Relaxed structures: Ga4N3As

One point defect at a time was put into Ga4N3As: N vacancy (site 3 of 3); Ga vacancy (site 2 of 4); Ga-on-As antisite. The perfect cell has 32 atoms. Its lattice was held, and the atoms relaxed.

Ga4N3As (Pm), relaxed in r2SCAN:
{"group": "Pm", "cell": {"a": 5.537, "b": 3.37, "c": 5.91, "beta": 90.47}, "sites": [["As", "1b", 0.6351, 0.5, 0.3416], ["Ga", "1a", 0.4762, 0, 0.125], ["Ga", "1a", 0.9849, 0, 0.833], ["Ga", "1b", 0.0587, 0.5, 0.3322], ["Ga", "1b", 0.4789, 0.5, 0.7047], ["N", "1a", 0.1272, 0, 0.1516], ["N", "1a", 0.6189, 0, 0.8304], ["N", "1b", 0.1201, 0.5, 0.6814]]}

Ga4N3As (Pm), relaxed in PBEsol:
{"group": "Pm", "cell": {"a": 5.542, "b": 3.35, "c": 5.927, "beta": 90.54}, "sites": [["As", "1b", 0.6369, 0.5, 0.3441], ["Ga", "1a", 0.4748, 0, 0.123], ["Ga", "1a", 0.9843, 0, 0.8325], ["Ga", "1b", 0.0623, 0.5, 0.3326], ["Ga", "1b", 0.4767, 0.5, 0.7058], ["N", "1a", 0.1266, 0, 0.1506], ["N", "1a", 0.6191, 0, 0.8304], ["N", "1b", 0.1193, 0.5, 0.681]]}

A neutral N vacancy (site 3 of 3) in Ga4N3As (Pm), 32-atom cell, relaxed in r2SCAN:
31
Lattice="-5.5127 0 5.8878 5.5609 0 5.9326 -5.5368 6.7407 -0.0224" pbc="T T T"
N -2.113 3.268 0.937
Ga -0.128 0 1.018
Ga -2.994 4.968 1.559
Ga -2.807 1.656 1.768
N -4.971 5.009 1.918
As -1.98 5.037 3.682
Ga -5.254 5.034 3.934
As -2.075 1.525 4.017
Ga 0.283 1.707 3.957
As -7.612 5.215 3.995
N 0.791 0 4.976
N -4.819 3.381 5.003
N 0.718 3.36 5.026
Ga 2.751 0 5.058
Ga -2.871 3.422 5.088
Ga -2.932 0 5.737
N -2.089 3.473 6.848
Ga 0.342 0 6.887
N 3.431 0 6.858
Ga -5.618 3.384 6.872
Ga -0.081 3.357 6.894
Ga -2.97 1.773 7.469
Ga -2.783 5.085 7.678
N -4.947 1.732 7.828
N 0.748 1.687 7.805
N -4.788 5.054 7.783
As -1.955 1.703 9.592
Ga 0.399 1.665 9.899
Ga -5.138 5.076 9.877
N 0.721 0 10.989
Ga -2.847 3.319 10.999

A neutral N vacancy (site 3 of 3) in Ga4N3As (Pm), 32-atom cell, relaxed in PBEsol:
31
Lattice="-5.5142 0 5.9009 5.57 0 5.953 -5.5421 6.7 -0.0261" pbc="T T T"
N -2.112 3.253 0.941
Ga -0.115 0 1.01
Ga -3.005 4.928 1.583
Ga -2.841 1.632 1.75
N -4.98 4.978 1.918
As -1.952 5.007 3.69
Ga -5.232 5.016 3.938
As -2.063 1.481 4.013
Ga 0.31 1.684 3.964
As -7.605 5.219 3.987
N 0.807 0 4.971
N 0.725 3.336 5.042
N -4.817 3.364 5.016
Ga 2.742 0 5.095
Ga -2.87 3.394 5.11
Ga -2.888 0 5.811
Ga 0.128 0 6.886
N 3.457 0 6.876
Ga -0.075 3.324 6.923
Ga -5.618 3.376 6.897
N -2.085 3.447 6.868
Ga -2.977 1.772 7.509
Ga -2.813 5.068 7.677
N -4.952 1.722 7.845
N 0.752 1.681 7.833
N -4.79 5.019 7.807
As -1.924 1.693 9.617
Ga 0.443 1.654 9.913
Ga -5.099 5.046 9.887
N 0.759 0 11.015
Ga -2.843 3.306 11.037

A neutral Ga vacancy (site 2 of 4) in Ga4N3As (Pm), 32-atom cell, relaxed in r2SCAN (doubtful: the result may have an error that comes from the set-up or the analysis):
31
Lattice="-5.5127 0 5.8878 5.5609 0 5.9326 -5.5368 6.7407 -0.0224" pbc="T T T"
Ga -0.078 0.014 0.919
N -2.112 3.373 0.996
Ga -2.915 5.069 1.709
Ga -2.81 1.685 1.861
N -4.878 5.106 1.91
As -1.403 1.685 3.876
As -2.002 5.017 3.879
As -7.538 5.094 3.857
Ga -5.171 5.053 3.92
N -4.79 3.344 4.887
Ga -2.885 0.161 5.153
Ga -2.885 3.209 5.153
N 0.695 3.656 5.21
N -4.842 6.455 5.187
Ga 2.511 0 5.262
Ga -5.591 3.356 6.807
N -2.11 0.009 6.911
N -2.11 3.361 6.911
Ga -0.072 3.415 6.946
Ga -5.609 6.696 6.923
N -2.088 6.738 6.906
N -4.846 1.685 7.367
Ga -2.985 1.685 7.634
Ga -2.891 5.042 7.619
N 0.726 1.685 7.829
N -4.854 5.005 7.821
As -2.063 1.685 9.783
Ga 0.333 1.685 9.812
Ga -5.147 5.058 9.83
N 0.771 0.026 10.82
Ga -3.002 3.37 11.15

A neutral Ga vacancy (site 2 of 4) in Ga4N3As (Pm), 32-atom cell, relaxed in PBEsol (doubtful: the result may have an error that comes from the set-up or the analysis):
31
Lattice="-5.5142 0 5.9009 5.57 0 5.953 -5.5421 6.7 -0.0261" pbc="T T T"
Ga -0.082 0.01 0.915
N -2.117 3.351 0.999
Ga -2.922 5.042 1.707
Ga -2.801 1.675 1.891
N -4.888 5.073 1.909
As -1.311 1.675 3.889
As -7.546 5.035 3.859
Ga -5.166 5.028 3.927
As -2.004 5.015 3.885
N -4.784 3.328 4.904
Ga -2.867 0.176 5.152
Ga -2.867 3.174 5.152
N 0.668 3.593 5.212
N -4.874 6.457 5.186
Ga 2.495 0.019 5.291
Ga -5.596 3.34 6.816
N -2.108 0.014 6.925
N -2.108 3.336 6.925
Ga -5.617 6.661 6.947
N -2.089 6.699 6.926
Ga -0.075 3.389 6.973
N -4.864 1.675 7.41
Ga -2.996 1.675 7.645
Ga -2.894 5.009 7.633
N -4.86 4.977 7.836
N 0.736 1.675 7.86
As -2.046 1.675 9.793
Ga 0.351 1.675 9.844
Ga -5.138 5.022 9.853
N 0.786 0.022 10.857
Ga -3.019 3.331 11.192

A neutral Ga-on-As antisite in Ga4N3As (Pm), 32-atom cell, relaxed in r2SCAN:
32
Lattice="-5.5127 0 5.8878 5.5609 0 5.9326 -5.5368 6.7407 -0.0224" pbc="T T T"
Ga -5.609 6.722 0.947
N -2.1 3.391 1.065
Ga -2.88 5.078 1.74
Ga -2.862 1.685 1.805
N -4.865 5.05 1.871
As -2.012 1.685 3.935
Ga 0.34 1.685 3.871
Ga -5.194 5.048 3.919
As -2.007 5.383 3.895
N -4.743 3.419 5.011
N 0.665 3.371 4.994
N -4.872 6.74 4.972
Ga -2.821 3.514 5.11
Ga -8.357 6.597 5.088
Ga 2.549 0.263 5.33
N -2.078 3.399 6.849
N -7.615 6.712 6.826
Ga -0.077 0.01 6.899
Ga -5.585 3.389 6.857
Ga -0.077 3.361 6.899
N -2.076 6.72 6.976
Ga -2.891 1.685 7.584
N -4.885 1.685 7.709
N 0.73 1.685 7.738
Ga -2.856 5.033 7.651
N -4.841 5.061 7.781
Ga -1.872 1.685 9.628
As -1.983 4.728 9.805
Ga -5.17 5.063 9.829
Ga 0.4 1.685 9.933
N -4.719 6.692 10.921
Ga -2.964 3.108 11.217

A neutral Ga-on-As antisite in Ga4N3As (Pm), 32-atom cell, relaxed in PBEsol:
32
Lattice="-5.5142 0 5.9009 5.57 0 5.953 -5.5421 6.7 -0.0261" pbc="T T T"
Ga -5.619 6.68 0.947
N -2.099 3.372 1.068
Ga -2.889 5.046 1.743
Ga -2.868 1.675 1.811
N -4.873 5.019 1.875
As -2.007 1.675 3.943
Ga 0.354 1.675 3.879
Ga -5.19 5.02 3.926
As -2.002 5.372 3.895
N 0.665 0 5.012
N 0.665 3.35 5.012
N -4.745 3.399 5.027
Ga -2.817 3.506 5.123
Ga -8.36 6.544 5.097
Ga 2.552 0.277 5.353
N -7.618 6.674 6.84
Ga -0.076 0.009 6.922
Ga -0.076 3.341 6.922
Ga -5.591 3.37 6.873
N -2.076 3.376 6.866
N -2.071 6.678 6.995
Ga -2.898 1.675 7.593
N -4.888 1.675 7.729
Ga -2.861 5.004 7.67
N 0.73 1.675 7.766
N -4.845 5.031 7.801
Ga -1.857 1.675 9.635
As -1.974 4.678 9.821
Ga -5.162 5.03 9.853
Ga 0.421 1.675 9.965
N -4.717 6.651 10.954
Ga -2.963 3.073 11.254
